Relaxed structures: In5N2PAs2

Films of In5N2PAs2 with (100) faces were cut to different thicknesses. Each has the bulk's composition, and bare surfaces. Indices refer to the conventional cell of the ordered crystal (Imm2). The in-plane lattice was held at the bulk's, and all atoms relaxed.

The (100) surface of In5N2PAs2 (Imm2), 3.9 Å film, relaxed in r2SCAN:
20
Lattice="20.1677 0 0 0 5.5079 0 0 0 14.9634" pbc="T T F"
As 2.193 2.958 5.645
As 17.974 2.958 5.645
P 10.084 2.902 6.475
In 0 3.936 6.682
In 4.225 3.954 6.958
In 15.942 3.954 6.958
N 6.086 3.04 7.087
N 14.082 3.04 7.087
In 2.125 1.089 7.446
In 18.042 1.089 7.446
In 7.958 3.843 7.517
In 12.209 3.843 7.517
N 3.998 0.286 7.877
N 16.17 0.286 7.877
In 5.859 1.2 8.006
In 14.309 1.2 8.006
In 10.084 1.182 8.282
P 0 0.148 8.489
As 7.89 0.204 9.319
As 12.277 0.204 9.319

The (100) surface of In5N2PAs2 (Imm2), 3.9 Å film, relaxed in PBEsol:
20
Lattice="20.0873 0 0 0 5.504 0 0 0 14.9634" pbc="T T F"
As 2.177 2.964 5.658
As 17.91 2.964 5.658
P 10.044 2.914 6.446
In 0 3.931 6.733
In 4.205 3.946 6.98
In 15.882 3.946 6.98
N 6.067 3.032 7.066
N 14.021 3.032 7.066
In 2.111 1.085 7.441
In 17.976 1.085 7.441
In 7.933 3.837 7.522
In 12.155 3.837 7.522
N 3.977 0.28 7.898
N 16.11 0.28 7.898
In 5.839 1.194 7.983
In 14.249 1.194 7.983
In 10.044 1.179 8.231
P 0 0.162 8.517
As 7.866 0.212 9.305
As 12.221 0.212 9.305

The (100) surface of In5N2PAs2 (Imm2), 5.9 Å film, relaxed in r2SCAN:
30
Lattice="20.1677 0 0 0 5.5079 0 0 0 16.9258" pbc="T T F"
P 10.084 2.589 6.055
As 2.266 2.695 6.055
As 17.902 2.695 6.055
N 5.956 2.97 6.729
N 14.211 2.97 6.729
In 7.896 3.725 6.659
In 12.272 3.725 6.659
In 0 3.831 6.685
In 4.256 4.186 6.862
In 15.912 4.186 6.862
P 0 0.148 8.462
As 7.95 0.146 8.463
As 12.218 0.146 8.463
N 4.123 0.197 8.463
N 16.044 0.197 8.463
In 2.292 1.433 8.462
In 17.875 1.433 8.462
In 5.805 1.647 8.463
In 10.084 1.613 8.463
In 14.362 1.647 8.463
In 4.256 4.186 10.064
In 15.912 4.186 10.064
N 5.957 2.97 10.198
N 14.211 2.97 10.198
In 0 3.834 10.241
In 7.896 3.725 10.268
In 12.272 3.725 10.268
P 10.084 2.589 10.872
As 2.265 2.695 10.87
As 17.903 2.695 10.87

The (100) surface of In5N2PAs2 (Imm2), 5.9 Å film, relaxed in PBEsol:
30
Lattice="20.0873 0 0 0 5.504 0 0 0 16.9258" pbc="T T F"
P 10.044 2.577 6.058
As 2.255 2.687 6.057
As 17.832 2.687 6.057
N 5.93 2.959 6.719
N 14.158 2.959 6.719
In 7.869 3.717 6.68
In 12.218 3.717 6.68
In 0 3.826 6.713
In 4.234 4.18 6.878
In 15.853 4.18 6.878
P 0 0.165 8.462
N 4.104 0.204 8.463
As 7.919 0.154 8.464
As 12.168 0.154 8.464
N 15.984 0.204 8.463
In 2.282 1.448 8.462
In 17.806 1.448 8.462
In 10.044 1.633 8.463
In 5.776 1.653 8.463
In 14.311 1.653 8.463
In 4.234 4.18 10.048
In 15.853 4.18 10.048
N 5.93 2.96 10.208
N 14.158 2.96 10.208
In 7.869 3.717 10.246
In 12.218 3.717 10.246
In 0 3.828 10.212
P 10.044 2.577 10.868
As 2.254 2.687 10.867
As 17.833 2.687 10.867

The (100) surface of In5N2PAs2 (Imm2), 7.8 Å film, relaxed in r2SCAN:
40
Lattice="20.1677 0 0 0 5.5079 0 0 0 18.8883" pbc="T T F"
As 2.332 2.729 5.855
As 17.835 2.729 5.855
P 10.084 2.559 6.136
In 0 3.71 6.586
N 5.977 2.956 6.88
N 14.191 2.956 6.88
In 7.926 3.688 6.852
In 12.242 3.688 6.852
In 4.255 4.141 6.951
In 15.913 4.141 6.951
In 2.301 1.31 8.123
In 17.867 1.31 8.123
P 0 0.113 8.231
N 4.145 0.164 8.465
N 16.023 0.164 8.465
In 10.084 1.508 8.486
In 5.797 1.634 8.53
In 14.37 1.634 8.53
As 7.915 0.097 8.603
As 12.253 0.097 8.603
As 2.169 2.851 10.286
As 17.999 2.851 10.286
N 5.939 2.918 10.424
N 14.229 2.918 10.424
In 0 4.262 10.403
In 4.287 4.388 10.358
In 15.881 4.388 10.358
P 10.084 2.867 10.658
In 7.783 4.064 10.765
In 12.385 4.064 10.765
In 5.829 1.387 11.938
In 14.338 1.387 11.938
N 4.107 0.202 12.008
N 16.061 0.202 12.008
In 2.158 0.934 12.036
In 18.01 0.934 12.036
In 10.084 0.956 12.302
P 0 5.313 12.753
As 7.752 5.482 13.034
As 12.416 5.482 13.034

The (100) surface of In5N2PAs2 (Imm2), 7.8 Å film, relaxed in PBEsol:
40
Lattice="20.0873 0 0 0 5.504 0 0 0 18.8883" pbc="T T F"
As 2.321 2.725 5.87
As 17.766 2.725 5.87
P 10.044 2.545 6.141
In 0 3.7 6.634
N 5.951 2.944 6.871
N 14.136 2.944 6.871
In 7.901 3.677 6.876
In 12.187 3.677 6.876
In 4.233 4.132 6.978
In 15.854 4.132 6.978
In 2.293 1.315 8.134
In 17.794 1.315 8.134
P 0 0.128 8.242
N 4.129 0.168 8.474
N 15.958 0.168 8.474
In 10.044 1.52 8.493
In 5.773 1.637 8.531
In 14.314 1.637 8.531
As 7.884 0.102 8.603
As 12.203 0.102 8.603
As 2.159 2.854 10.285
As 17.928 2.854 10.285
N 5.915 2.92 10.414
N 14.173 2.92 10.414
In 0 4.272 10.395
In 4.271 4.389 10.357
In 15.816 4.389 10.357
P 10.044 2.88 10.646
In 7.75 4.067 10.754
In 12.337 4.067 10.754
In 5.81 1.38 11.911
In 14.277 1.38 11.911
N 4.092 0.192 12.018
N 15.995 0.192 12.018
In 2.143 0.925 12.013
In 17.944 0.925 12.013
In 10.044 0.948 12.254
P 0 5.297 12.747
As 7.722 5.477 13.018
As 12.365 5.477 13.018
